Computed properties of In3Al5Sb8 (Cm)

In3Al5Sb8 was derived from In3Al5P8 (Cm; itself made from AlP by substitution) by replacing P by Sb.

Structure relaxed by PBEsol in our DFT code. Also run on that structure: the hybrid HSE06@PBE (GPAW). Relaxed separately: the machine-learned potential PET-OMat-S.

Computing times, on virtual CPUs of a shared Intel Xeon (Granite Rapids) server
Method | k-points | One run
PBEsol (our DFT code) | 6×3×6 | 5.1 min on 2 CPUs
r2SCAN (our DFT code) | 6×3×6 | 6 min on 2 CPUs
HSE06@PBE (GPAW) | 3×2×3 | not given
PET-OMat-S | n/a | 3.9 s on 1 CPU
One run is the wall time to compute the 16-atom cell from scratch, at fixed geometry with those k-points, plus any analysis of its bands, orbitals and charges, which differs between methods.

The HSE06@PBE k-mesh misses a band edge, which was reached by a step of 0.49 eV along the PBEsol bands.

The crystal is monoclinic (Cm). Its primitive cell in extended XYZ format, in Å:
16
Lattice="0 4.4503 0 -0.6758 0 7.6645 14.5664 -2.2252 0.0033" pbc="T T T"
Al 14.187 0 3.87
Al 3.156 2.225 6.69
Al 7.083 2.225 1.918
Al 10.445 2.225 4.769
Al 6.819 0 5.748
Sb 0.549 0 2.711
Sb 0.508 2.225 6.375
Sb 4.438 2.225 1.612
Sb 7.772 2.225 4.535
Sb 11.151 2.225 7.321
Sb 4.157 0 5.586
Sb 8.021 0 0.725
Sb 11.512 0 3.717
In -0.632 0 7.619
In 3.351 0 2.899
In 10.817 0 0.995

Property | Method and value
Band gap (eV) | PBEsol gives 0.68, HSE06@PBE gives 1.41
Formation energy (eV/atom) | PBEsol gives −0.095, PET-OMat-S gives −0.123
Volume per atom (Å³) | PBEsol gives 31.05, PET-OMat-S gives 32.42
Bulk modulus (GPa) | PET-OMat-S gives 44
Harmonic-mean electron mass (m_e) | PBEsol gives 0.051

In PBEsol the gap is direct; the valence edge is mainly Sb p; the conduction edge is mainly Sb s, Al s and In s.

At 0 K, PET-OMat-S finds no imaginary vibration in a supercell of 64 atoms.